Relaxed structures: Mg6RhIn2

In Mg6RhIn2, one In atom in 12 was replaced by Al, Ga or Cd. All runs used one cell of 54 atoms, in which the atoms and the lattice relaxed.

Mg6RhIn2 (P31m), relaxed in r2SCAN:
{"group": "P31m", "cell": {"a": 8.12, "c": 3.262}, "sites": [["In", "2b", "1/3", "2/3", 0.4999], ["Mg", "3c", 0, 0.3577, 0.0001], ["Mg", "3c", 0, 0.7423, 0.5001], ["Rh", "1a", 0, 0, 0.9996]]}

Mg6RhIn2 (P31m), relaxed in PBEsol:
{"group": "P31m", "cell": {"a": 8.092, "c": 3.251}, "sites": [["In", "2b", "1/3", "2/3", 0.4998], ["Mg", "3c", 0, 0.3572, 0.0001], ["Mg", "3c", 0, 0.7412, 0.5001], ["Rh", "1a", 0, 0, 0.9996]]}

Mg6RhIn2 (P31m), relaxed in HSE12:
{"group": "P31m", "cell": {"a": 8.155, "c": 3.257}, "sites": [["In", "2b", "1/3", "2/3", 0.4999], ["Mg", "3c", 0, 0.3567, 0], ["Mg", "3c", 0, 0.7452, 0.5002], ["Rh", "1a", 0, 0, 0.9997]]}

Mg6RhIn2 (P31m), relaxed in HSE06:
{"group": "P31m", "cell": {"a": 8.157, "c": 3.264}, "sites": [["In", "2b", "1/3", "2/3", 0.4998], ["Mg", "3c", 0, 0.3566, 0], ["Mg", "3c", 0, 0.7448, 0.5002], ["Rh", "1a", 0, 0, 0.9996]]}

Al substituting for In in Mg6RhIn2 (P31m), 1 in 12, relaxed in r2SCAN:
{"group": "R3", "cell": {"a": 14.042, "c": 19.51}, "sites": [["Al", "3a", 0, 0, 0.5834], ["In", "3a", 0, 0, 0.0837], ["In", "3a", 0, 0, 0.2509], ["In", "3a", 0, 0, 0.4206], ["In", "3a", 0, 0, 0.7456], ["In", "3a", 0, 0, 0.9159], ["In", "9b", 0.0001, 0.3335, 0.4167], ["In", "9b", 0.0002, 0.3339, 0.5834], ["Mg", "9b", 0.0931, 0.2117, 0.5016], ["Mg", "9b", 0.0935, 0.2118, 0.665], ["Mg", "9b", 0.0944, 0.213, 0.8329], ["Mg", "9b", 0.0947, 0.2137, 0.3334], ["Mg", "9b", 0.0948, 0.2138, 0.9998], ["Mg", "9b", 0.0953, 0.2145, 0.1671], ["Mg", "9b", 0.17, 0.7523, 0.7497], ["Mg", "9b", 0.1705, 0.7525, 0.4169], ["Mg", "9b", 0.1708, 0.7519, 0.0833], ["Mg", "9b", 0.1733, 0.7535, 0.5833], ["Mg", "9b", 0.1734, 0.7536, 0.9165], ["Mg", "9b", 0.1761, 0.7533, 0.2501], ["Rh", "9b", 0, 0.666, 0.9986], ["Rh", "9b", 0.0007, 0.6669, 0.1681]]}

Al substituting for In in Mg6RhIn2 (P31m), 1 in 12, relaxed in PBEsol:
{"group": "R3", "cell": {"a": 14.0, "c": 19.44}, "sites": [["Al", "3a", 0, 0, 0.2501], ["In", "3a", 0, 0, 0.087], ["In", "3a", 0, 0, 0.4124], ["In", "3a", 0, 0, 0.5825], ["In", "3a", 0, 0, 0.7503], ["In", "3a", 0, 0, 0.9176], ["In", "9b", 0, 0.3333, 0.4167], ["In", "9b", 0.0001, 0.3339, 0.25], ["Mg", "9b", 0.0937, 0.212, 0.1682], ["Mg", "9b", 0.094, 0.2122, 0.3318], ["Mg", "9b", 0.0948, 0.2132, 0.4996], ["Mg", "9b", 0.0951, 0.2139, 0], ["Mg", "9b", 0.0952, 0.214, 0.6665], ["Mg", "9b", 0.0957, 0.2147, 0.8338], ["Mg", "9b", 0.1706, 0.7525, 0.4164], ["Mg", "9b", 0.1711, 0.7528, 0.0836], ["Mg", "9b", 0.1713, 0.7522, 0.75], ["Mg", "9b", 0.1743, 0.7539, 0.25], ["Mg", "9b", 0.1743, 0.754, 0.5832], ["Mg", "9b", 0.1769, 0.7537, 0.9168], ["Rh", "9b", 0.0006, 0.6672, 0.9985], ["Rh", "9b", 0.0006, 0.6669, 0.835]]}

Al substituting for In in Mg6RhIn2 (P31m), 1 in 12, relaxed in HSE12:
{"group": "R3", "cell": {"a": 14.103, "c": 19.48}, "sites": [["Al", "3a", 0, 0, 0.2501], ["In", "3a", 0, 0, 0.0869], ["In", "3a", 0, 0, 0.4129], ["In", "3a", 0, 0, 0.5824], ["In", "3a", 0, 0, 0.7503], ["In", "3a", 0, 0, 0.9175], ["In", "9b", 0, 0.3335, 0.0834], ["In", "9b", 0.0002, 0.334, 0.25], ["Mg", "9b", 0.0936, 0.2117, 0.1682], ["Mg", "9b", 0.0939, 0.2118, 0.3319], ["Mg", "9b", 0.0953, 0.2136, 0.4995], ["Mg", "9b", 0.0955, 0.2142, 0.0002], ["Mg", "9b", 0.0956, 0.2142, 0.6666], ["Mg", "9b", 0.0961, 0.215, 0.8337], ["Mg", "9b", 0.1687, 0.7517, 0.4164], ["Mg", "9b", 0.1694, 0.752, 0.0836], ["Mg", "9b", 0.1696, 0.7513, 0.7499], ["Mg", "9b", 0.1705, 0.7522, 0.25], ["Mg", "9b", 0.1707, 0.7522, 0.5832], ["Mg", "9b", 0.1736, 0.752, 0.9167], ["Rh", "9b", 0.0008, 0.667, 0.8341], ["Rh", "9b", 0.0008, 0.6674, 0.9993]]}

Al substituting for In in Mg6RhIn2 (P31m), 1 in 12, relaxed in HSE06:
{"group": "R3", "cell": {"a": 14.106, "c": 19.528}, "sites": [["Al", "3a", 0, 0, 0.5834], ["In", "3a", 0, 0, 0.0836], ["In", "3a", 0, 0, 0.2509], ["In", "3a", 0, 0, 0.4202], ["In", "3a", 0, 0, 0.7462], ["In", "3a", 0, 0, 0.9158], ["In", "9b", 0, 0.3335, 0.4167], ["In", "9b", 0.0002, 0.334, 0.5834], ["Mg", "9b", 0.0936, 0.2117, 0.5015], ["Mg", "9b", 0.094, 0.2118, 0.6652], ["Mg", "9b", 0.0953, 0.2136, 0.8329], ["Mg", "9b", 0.0955, 0.2142, 0.3335], ["Mg", "9b", 0.0956, 0.2142, 0.9999], ["Mg", "9b", 0.0961, 0.215, 0.167], ["Mg", "9b", 0.1689, 0.7518, 0.7497], ["Mg", "9b", 0.1696, 0.7521, 0.417], ["Mg", "9b", 0.1698, 0.7514, 0.0832], ["Mg", "9b", 0.1709, 0.7524, 0.5833], ["Mg", "9b", 0.1711, 0.7524, 0.9165], ["Mg", "9b", 0.174, 0.7522, 0.2501], ["Rh", "9b", 0.0008, 0.667, 0.1675], ["Rh", "9b", 0.0008, 0.6674, 0.3326]]}

Ga substituting for In in Mg6RhIn2 (P31m), 1 in 12, relaxed in r2SCAN:
{"group": "R3", "cell": {"a": 14.019, "c": 19.537}, "sites": [["Ga", "3a", 0, 0, 0.5835], ["In", "3a", 0, 0, 0.0838], ["In", "3a", 0, 0, 0.2502], ["In", "3a", 0, 0, 0.4174], ["In", "3a", 0, 0, 0.7488], ["In", "3a", 0, 0, 0.9165], ["In", "9b", 0, 0.3336, 0.4167], ["In", "9b", 0.0005, 0.3336, 0.5834], ["Mg", "9b", 0.0913, 0.209, 0.5014], ["Mg", "9b", 0.0919, 0.2091, 0.6653], ["Mg", "9b", 0.0948, 0.2134, 0.8334], ["Mg", "9b", 0.0949, 0.2139, 0.9998], ["Mg", "9b", 0.095, 0.2147, 0.3329], ["Mg", "9b", 0.0957, 0.2152, 0.1672], ["Mg", "9b", 0.1689, 0.752, 0.7496], ["Mg", "9b", 0.1702, 0.7527, 0.4175], ["Mg", "9b", 0.1704, 0.7514, 0.0828], ["Mg", "9b", 0.1733, 0.7546, 0.5835], ["Mg", "9b", 0.1737, 0.7537, 0.9164], ["Mg", "9b", 0.1783, 0.7532, 0.25], ["Rh", "9b", 0.0017, 0.6672, 0.1687], ["Rh", "9b", 0.0018, 0.6678, 0.3314]]}

Ga substituting for In in Mg6RhIn2 (P31m), 1 in 12, relaxed in PBEsol:
{"group": "R3", "cell": {"a": 13.977, "c": 19.466}, "sites": [["Ga", "3a", 0, 0, 0.5835], ["In", "3a", 0, 0, 0.0838], ["In", "3a", 0, 0, 0.2503], ["In", "3a", 0, 0, 0.4176], ["In", "3a", 0, 0, 0.7486], ["In", "3a", 0, 0, 0.9165], ["In", "9b", 0, 0.3336, 0.4167], ["In", "9b", 0.0004, 0.3336, 0.5833], ["Mg", "9b", 0.092, 0.2096, 0.5014], ["Mg", "9b", 0.0925, 0.2097, 0.6653], ["Mg", "9b", 0.0952, 0.2136, 0.8334], ["Mg", "9b", 0.0953, 0.2148, 0.3328], ["Mg", "9b", 0.0953, 0.2141, 0.9998], ["Mg", "9b", 0.0959, 0.2153, 0.1672], ["Mg", "9b", 0.1694, 0.7522, 0.7497], ["Mg", "9b", 0.1706, 0.7529, 0.4174], ["Mg", "9b", 0.1708, 0.7516, 0.0828], ["Mg", "9b", 0.1745, 0.755, 0.5835], ["Mg", "9b", 0.1747, 0.7541, 0.9164], ["Mg", "9b", 0.1791, 0.7537, 0.25], ["Rh", "9b", 0.0016, 0.6671, 0.169], ["Rh", "9b", 0.0017, 0.6678, 0.3311]]}

Ga substituting for In in Mg6RhIn2 (P31m), 1 in 12, relaxed in HSE12:
{"group": "R3", "cell": {"a": 14.083, "c": 19.506}, "sites": [["Ga", "3a", 0, 0, 0.2502], ["In", "3a", 0, 0, 0.0844], ["In", "3a", 0, 0, 0.4154], ["In", "3a", 0, 0, 0.5831], ["In", "3a", 0, 0, 0.7503], ["In", "3a", 0, 0, 0.9169], ["In", "9b", 0.0004, 0.3334, 0.4167], ["In", "9b", 0.0005, 0.3338, 0.25], ["Mg", "9b", 0.0922, 0.2097, 0.168], ["Mg", "9b", 0.0927, 0.2097, 0.3321], ["Mg", "9b", 0.0955, 0.2139, 0.4999], ["Mg", "9b", 0.0956, 0.215, 0.9998], ["Mg", "9b", 0.0957, 0.2143, 0.6665], ["Mg", "9b", 0.0963, 0.2155, 0.8337], ["Mg", "9b", 0.168, 0.7516, 0.4163], ["Mg", "9b", 0.1694, 0.7523, 0.0841], ["Mg", "9b", 0.1696, 0.751, 0.7495], ["Mg", "9b", 0.1703, 0.753, 0.2501], ["Mg", "9b", 0.1706, 0.752, 0.5831], ["Mg", "9b", 0.1751, 0.752, 0.9167], ["Rh", "9b", 0.0016, 0.6671, 0.8344], ["Rh", "9b", 0.0017, 0.6678, 0.9991]]}

Ga substituting for In in Mg6RhIn2 (P31m), 1 in 12, relaxed in HSE06:
{"group": "R3", "cell": {"a": 14.087, "c": 19.551}, "sites": [["Ga", "3a", 0, 0, 0.2502], ["In", "3a", 0, 0, 0.0844], ["In", "3a", 0, 0, 0.4154], ["In", "3a", 0, 0, 0.5831], ["In", "3a", 0, 0, 0.7504], ["In", "3a", 0, 0, 0.9169], ["In", "9b", 0.0003, 0.3334, 0.4167], ["In", "9b", 0.0005, 0.3337, 0.25], ["Mg", "9b", 0.0922, 0.2097, 0.168], ["Mg", "9b", 0.0927, 0.2098, 0.3321], ["Mg", "9b", 0.0956, 0.2139, 0.4999], ["Mg", "9b", 0.0956, 0.215, 0.9997], ["Mg", "9b", 0.0958, 0.2143, 0.6665], ["Mg", "9b", 0.0963, 0.2155, 0.8337], ["Mg", "9b", 0.1682, 0.7517, 0.4163], ["Mg", "9b", 0.1696, 0.7524, 0.0841], ["Mg", "9b", 0.1698, 0.7511, 0.7495], ["Mg", "9b", 0.1707, 0.7532, 0.2501], ["Mg", "9b", 0.171, 0.7522, 0.5831], ["Mg", "9b", 0.1755, 0.7522, 0.9167], ["Rh", "9b", 0.0016, 0.6671, 0.8345], ["Rh", "9b", 0.0017, 0.6678, 0.999]]}

Cd substituting for In in Mg6RhIn2 (P31m), 1 in 12, relaxed in r2SCAN:
{"group": "R3", "cell": {"a": 14.085, "c": 19.461}, "sites": [["Cd", "3a", 0, 0, 0.25], ["In", "3a", 0, 0, 0.0854], ["In", "3a", 0, 0, 0.4146], ["In", "3a", 0, 0, 0.5831], ["In", "3a", 0, 0, 0.75], ["In", "3a", 0, 0, 0.917], ["In", "9b", 0.0001, 0.3334, 0.4167], ["In", "9b", 0.0004, 0.3336, 0.9167], ["Mg", "9b", 0.0943, 0.2134, 0.167], ["Mg", "9b", 0.0944, 0.2135, 0.3329], ["Mg", "9b", 0.0948, 0.2137, 0.4998], ["Mg", "9b", 0.095, 0.2138, 0.0001], ["Mg", "9b", 0.0951, 0.2141, 0.6667], ["Mg", "9b", 0.0954, 0.2143, 0.8334], ["Mg", "9b", 0.1717, 0.753, 0.4165], ["Mg", "9b", 0.1718, 0.7527, 0.0832], ["Mg", "9b", 0.172, 0.7527, 0.25], ["Mg", "9b", 0.172, 0.7527, 0.7502], ["Mg", "9b", 0.1722, 0.7528, 0.5833], ["Mg", "9b", 0.1727, 0.7525, 0.9167], ["Rh", "9b", 0.0002, 0.6668, 0.5001], ["Rh", "9b", 0.0004, 0.6667, 0.6666]]}

Cd substituting for In in Mg6RhIn2 (P31m), 1 in 12, relaxed in PBEsol:
{"group": "R3", "cell": {"a": 14.037, "c": 19.389}, "sites": [["Cd", "3a", 0, 0, 0.25], ["In", "3a", 0, 0, 0.0852], ["In", "3a", 0, 0, 0.4148], ["In", "3a", 0, 0, 0.583], ["In", "3a", 0, 0, 0.7501], ["In", "3a", 0, 0, 0.9171], ["In", "9b", 0.0001, 0.3333, 0.4167], ["In", "9b", 0.0004, 0.3336, 0.9167], ["Mg", "9b", 0.0945, 0.2132, 0.1671], ["Mg", "9b", 0.0946, 0.2133, 0.3328], ["Mg", "9b", 0.0952, 0.2139, 0.4998], ["Mg", "9b", 0.0954, 0.2141, 0], ["Mg", "9b", 0.0955, 0.2143, 0.6666], ["Mg", "9b", 0.0958, 0.2146, 0.8334], ["Mg", "9b", 0.1722, 0.7532, 0.4165], ["Mg", "9b", 0.1724, 0.7531, 0.0834], ["Mg", "9b", 0.1726, 0.7529, 0.7501], ["Mg", "9b", 0.173, 0.7533, 0.25], ["Mg", "9b", 0.1733, 0.7534, 0.5833], ["Mg", "9b", 0.1741, 0.753, 0.9167], ["Rh", "9b", 0, 0.6668, 0.8337], ["Rh", "9b", 0.0001, 0.667, 0.9997]]}

Cd substituting for In in Mg6RhIn2 (P31m), 1 in 12, relaxed in HSE12:
{"group": "R3", "cell": {"a": 14.141, "c": 19.462}, "sites": [["Cd", "3a", 0, 0, 0.25], ["In", "3a", 0, 0, 0.0858], ["In", "3a", 0, 0, 0.4143], ["In", "3a", 0, 0, 0.5829], ["In", "3a", 0, 0, 0.75], ["In", "3a", 0, 0, 0.9172], ["In", "9b", 0.0003, 0.3335, 0.4167], ["In", "9b", 0.0008, 0.3339, 0.9167], ["Mg", "9b", 0.0953, 0.2144, 0.1669], ["Mg", "9b", 0.0953, 0.2141, 0.4999], ["Mg", "9b", 0.0953, 0.2144, 0.3331], ["Mg", "9b", 0.0954, 0.2139, 0.0001], ["Mg", "9b", 0.0956, 0.2145, 0.6666], ["Mg", "9b", 0.0958, 0.2145, 0.8334], ["Mg", "9b", 0.1697, 0.7516, 0.0831], ["Mg", "9b", 0.1698, 0.7519, 0.4165], ["Mg", "9b", 0.1699, 0.7514, 0.25], ["Mg", "9b", 0.1699, 0.7517, 0.7503], ["Mg", "9b", 0.17, 0.7516, 0.9166], ["Mg", "9b", 0.1703, 0.7518, 0.5833], ["Rh", "9b", 0, 0.6663, 0.1668], ["Rh", "9b", 0.0005, 0.6669, 0.6667]]}

Cd substituting for In in Mg6RhIn2 (P31m), 1 in 12, relaxed in HSE06:
{"group": "R3", "cell": {"a": 14.149, "c": 19.491}, "sites": [["Cd", "3a", 0, 0, 0.25], ["In", "3a", 0, 0, 0.0856], ["In", "3a", 0, 0, 0.4145], ["In", "3a", 0, 0, 0.5829], ["In", "3a", 0, 0, 0.75], ["In", "3a", 0, 0, 0.9172], ["In", "9b", 0.0002, 0.3335, 0.4167], ["In", "9b", 0.0007, 0.3338, 0.9167], ["Mg", "9b", 0.0952, 0.2142, 0.1669], ["Mg", "9b", 0.0953, 0.2143, 0.333], ["Mg", "9b", 0.0955, 0.2141, 0.4999], ["Mg", "9b", 0.0955, 0.214, 0.0001], ["Mg", "9b", 0.0957, 0.2145, 0.6666], ["Mg", "9b", 0.096, 0.2145, 0.8333], ["Mg", "9b", 0.1701, 0.7521, 0.4165], ["Mg", "9b", 0.1701, 0.7518, 0.0832], ["Mg", "9b", 0.1702, 0.7516, 0.25], ["Mg", "9b", 0.1703, 0.7519, 0.7502], ["Mg", "9b", 0.1705, 0.7517, 0.9166], ["Mg", "9b", 0.1705, 0.7519, 0.5833], ["Rh", "9b", 0.0003, 0.6669, 0.5001], ["Rh", "9b", 0.0004, 0.6669, 0.6667]]}
